CuFe3O2F6 (P21/c)

The starting structure is that of LiV3O2F6 (P21/c), with V replaced by Fe, and Li replaced by Cu.

Method
VASP relaxed the atoms and the lattice in PBE+U, with PBE PAW potentials (O, F, Fe_pv, Cu), a 520 eV cutoff, Gaussian smearing of 0.05 eV, U = 5.3 eV on Fe d and 4×5×2 k-points along the computed cell's own vectors. r2SCAN was run once at that geometry, with no U, from the same starting spins. The spins are collinear and spin–orbit coupling is left out, so no moment has an orbital part. An atom's moment is the part within a sphere round it, so the atoms' moments needn't add up to the cell's. In a test, such moments on V to Ni lay typically 0.2 to 0.4 μB from measured ordered moments. In a test, a search of spin orders like the one below ended with antiparallel spins for three in four known antiferromagnets, and with parallel ones for seven in eight ferromagnets.

Computing times, on virtual CPUs of a shared server
Method | k-points | Work | Runs | Total CPU time
PBE+U (VASP) | 4×5×2 | 1 cell of 24 atoms, relaxed | 11 | 52 h
r2SCAN (VASP) | 4×5×2 | 1 cell of 24 atoms, fixed geometry | 1 | 17 h
A total includes any relaxation, mostly from another method's geometry, and further runs for band edges, spin states, other properties or references, whose cells and meshes can differ.

The PBE+U formation energy is against the pure elements, each relaxed by the same method but with no U on Fe. It includes the fitted corrections of Wang et al. (2021) that the Materials Project uses: −0.687 eV for each O, −0.462 eV for each F and −2.256 eV for each Fe. In a test on known compounds, such values lay typically 0.05 eV per atom from measured enthalpies, and over 0.18 in one case of ten. It doesn't show whether the crystal is stable against other compounds.

Structure
The crystal is monoclinic (P21/c). Its 24-atom cell in fractional coordinates:
a, b, c = 5.589, 4.787, 10.754 Å; α, β, γ = 90°, 97.24°, 90°
O 0.5088 0.3347 0.175
O 0.4912 0.8347 0.325
O 0.5088 0.1653 0.675
O 0.4912 0.6653 0.825
F 0.7266 0.8489 0.0776
F 0.2077 0.713 0.0756
F 0.011 0.2537 0.1933
F 0.989 0.7537 0.3067
F 0.7923 0.213 0.4244
F 0.2734 0.3489 0.4224
F 0.7266 0.6511 0.5776
F 0.2077 0.787 0.5756
F 0.011 0.2463 0.6933
F 0.989 0.7463 0.8067
F 0.7923 0.287 0.9244
F 0.2734 0.1511 0.9224
Fe 0.5 0.5 0
Fe 0.7204 0.044 0.2459
Fe 0.2796 0.544 0.2541
Fe 0.5 0 0.5
Fe 0.7204 0.456 0.7459
Fe 0.2796 0.956 0.7541
Cu 0 0 0
Cu 0 0.5 0.5

Spin moments in μB, in the same order of atoms:
PBE+U: −0.01 0.01 0.01 −0.01 0.01 −0.08 0.01 −0.01 0.08 −0.01 −0.01 0.08 −0.01 0.01 −0.08 0.01 3.73 4.31 −4.31 −3.73 −4.31 4.31 −0.68 0.68
r2SCAN: 0.05 −0.05 −0.05 0.05 0.06 −0.05 0.01 −0.01 0.05 −0.06 −0.06 0.05 −0.01 0.01 −0.05 0.06 3.83 4.10 −4.10 −3.83 −4.10 4.10 −0.61 0.61

Results
Net spin moment of the 24-atom cell: PBE+U gives 0.00 μB, r2SCAN gives 0.00 μB
Formation energy: PBE+U gives −2.138 eV/atom
Volume: PBE+U gives 11.89 Å³ per atom

In PBE+U the state given has antiparallel spins that cancel, and a gap at the computed k-points. Its spins started with sizes of 5 μB on Fe and 1 μB on Cu. The crystal was first relaxed from a start with parallel spins, and one other pattern of signs was then tried at that geometry. That lay 65 meV per atom of Cu or Fe below the first state, so it was relaxed in its turn and is the one given. The first had parallel spins, with a net moment of 30.00 μB for this cell. An order that wasn't tried may lie lower. The relaxation kept the symmetry of the atoms and their starting spins. Any distortions of under 0.02 Å were then averaged out.